Crystal record: In3GaTe2SeS (Cm)

In3GaTe2SeS was built from In4Te2SeS (Cm; itself made from InSe by substitution) by replacing 25% of the In by Ga in an ordered pattern.

How was it computed?
We optimised the atoms and lattice with plane-wave r2SCAN+D3(BJ) in VASP, keeping the symmetry. We then ran the hybrid HSE06@PBE (GPAW) on the result. For comparison we relaxed it with rev-vdW-DF2 (VASP).

Computing times, on virtual CPUs of a shared Intel Xeon server
Method | k-points | One run
r2SCAN+D3(BJ) (VASP) | 7×4×7 | not given
r2SCAN+D3(BJ) (GPAW) | 7×4×7 | 6.5 min on 8 CPUs
rev-vdW-DF2 (VASP) | 7×4×7 | not given
r2SCAN+D4 (VASP) | 7×4×7 | not given
HSE06@PBE (GPAW) | 4×2×4 | 7.9 min on 2 CPUs
One run is the wall time to compute the 8-atom cell from scratch, at fixed geometry with those k-points, plus any analysis of its bands, orbitals and charges, which differs between methods.

Spin-orbit coupling is left out of the properties listed below, though the crystal holds Te. The formation energy's elemental references include the S8 molecule.

Where are the atoms?
The crystal is monoclinic (Cm). Its primitive cell in fractional coordinates:
a, b, c = 4.072, 7.066, 8.857 Å; α, β, γ = 97.85°, 103.29°, 90°
S 0.5582 0.1799 0.1164
Se 0.0724 0.6986 0.1448
Ga 0.8369 0.9426 0.6738
In 0.992 0.9989 0.984
In 0.3433 0.4511 0.6866
In 0.5044 0.4981 0.0087
Te 0.7572 0.5951 0.5145
Te 0.2625 0.078 0.525

What does the calculation predict?
Property | r2SCAN+D3(BJ) | HSE06@PBE | rev-vdW-DF2
Band gap (eV) | 0.79 | 0.93 | 0.19
Formation energy (eV/atom) | −0.542 | n/a | −0.400
Volume per atom (Å³) | 30.69 | n/a | 30.99
Harmonic-mean electron mass (m_e) | 0.135 | n/a | n/a
Harmonic-mean hole mass (m_e) | 0.24 | n/a | n/a

In r2SCAN+D3(BJ) the gap is direct; the valence edge is mainly Se p, Te p and S p.

What is known of its stability?
At 0 K, the machine-learned potential MACE-MPA-0+D3(BJ) finds no imaginary vibration in a supercell of 16 atoms.